Orthorhombic SnTiO3 from first principles

This crystal was modelled from SrRuO3 (Pnma) by replacing Ru by Ti, then replacing Sr by Sn.

Method
Structure relaxed by r2SCAN in the program VASP. Also run on that structure: the hybrid HSE06 (VASP). Relaxed separately: PBE (VASP).

Computing times, on virtual CPUs of a shared server
Method | k-points | One run
r2SCAN (VASP) | 6×6×6 | not given
r2SCAN (GPAW) | 6×6×6 | 6.8 min on 8 CPUs
PBE (VASP) | 6×6×6 | not given
HSE06 (VASP) | 4×4×4 | not given
One run is the wall time to compute the 10-atom cell from scratch, at fixed geometry with those k-points, plus any analysis of its bands, orbitals and charges, which differs between methods.

A machine-learned potential finds that this structure, once disturbed, distorts and gains at least 84 meV per atom.

Structure
{"space_group": "Imma (No. 74)", "abc_angstrom": [5.56, 7.675, 5.657], "angles": [90, 90, 90], "sites": [["O", "8g", 0.25, 0.0398, 0.75], ["O", "4e", 0, 0.25, 0.452], ["Sn", "4e", 0, 0.75, 0.0358], ["Ti", "4b", 0, 0, 0.5]]}

Ti has 6 O at 1.94 to 2.01 Å; Sn has 4 O at 2.45 Å.

Properties
Property | Method and value
Band gap (eV) | r2SCAN gives 0.82, HSE06 gives 1.51, PBE gives 0.72
Formation energy (eV/atom) | r2SCAN gives −2.411, PBE gives −2.221
Volume per atom (Å³) | r2SCAN gives 12.07, PBE gives 12.27
Bulk modulus (GPa) | PBE gives 154
Shear modulus (GPa) | PBE gives 73
Debye temperature from elasticity (K) | PBE gives 512

In r2SCAN the gap is nearly direct; the valence edge is mainly O p and Sn s; the conduction edge is mainly Ti d.

Experiment
A sample of this composition has been made, with a cell that fits R-3 (Diehl, 2020).

Stability
At 0 K, PBE finds it unstable, with imaginary vibration at the zone centre (down to 197i cm⁻¹).